Computed properties of PNbS4 (Cm)

This crystal was derived from SbNbS4 (Cm; itself made from WS2 by substitution) by replacing Sb by P.

How was it computed?
VASP relaxed the cell in r2SCAN+D3(BJ), with PBE PAW potentials (P, S, Nb_sv), a 450 eV cutoff, Gaussian smearing of 0.1 eV. A copy was also relaxed with PBE+D3(BJ) (VASP).

Computing times, on virtual CPUs of a shared server
Method | k-points | Work | Runs | Total CPU time
r2SCAN+D3(BJ) (VASP) | 11×6×11 | 4 cells of 6 atoms, relaxed | 40 | 4.3 h
PBE+D3(BJ) (VASP) | 11×6×11 | 4 cells of 6 atoms, relaxed | 39 | 70 min
r2SCAN (VASP) | 11×6×11 | 4 cells of 6 atoms, fixed geometry | 4 | 50 min
This crystal was computed as one of a series. A total includes any relaxation, mostly from another method's geometry, and further runs for band edges, spin states, other properties or references, whose cells and meshes can differ.

The cell's proportions changed by 52% as it relaxed. The formation energy's elemental references include orthorhombic P and the S8 molecule.

Where are the atoms?
The crystal is monoclinic (Cm). Its primitive cell in JSON:
{"lattice_angstrom": [[0.0, 3.2182, 0.0], [0.1154, 0.0, 5.4366], [6.3592, -1.6091, 0.8089]], "species": ["S", "S", "S", "S", "Nb", "P"], "fractional": [[0.9061, 0.3046, 0.8123], [0.1587, 0.3836, 0.3175], [0.3519, 0.8258, 0.7037], [0.5901, 0.9191, 0.1801], [0.5216, 0.4962, 0.0431], [0.9655, 0.902, 0.9311]]}

What does the calculation predict?
Property | r2SCAN+D3(BJ) | PBE+D3(BJ)
Band gap (eV) | 0.75 | 0.51
Formation energy (eV/atom) | −0.635 | −0.611
Volume per atom (Å³) | 18.49 | 17.75
Harmonic-mean electron mass (m_e) | n/a | 0.238
Harmonic-mean hole mass (m_e) | 0.69 | 0.66

In r2SCAN+D3(BJ) the gap is indirect; the valence edge is mainly S p and Nb d; the conduction edge is mainly Nb d and S p.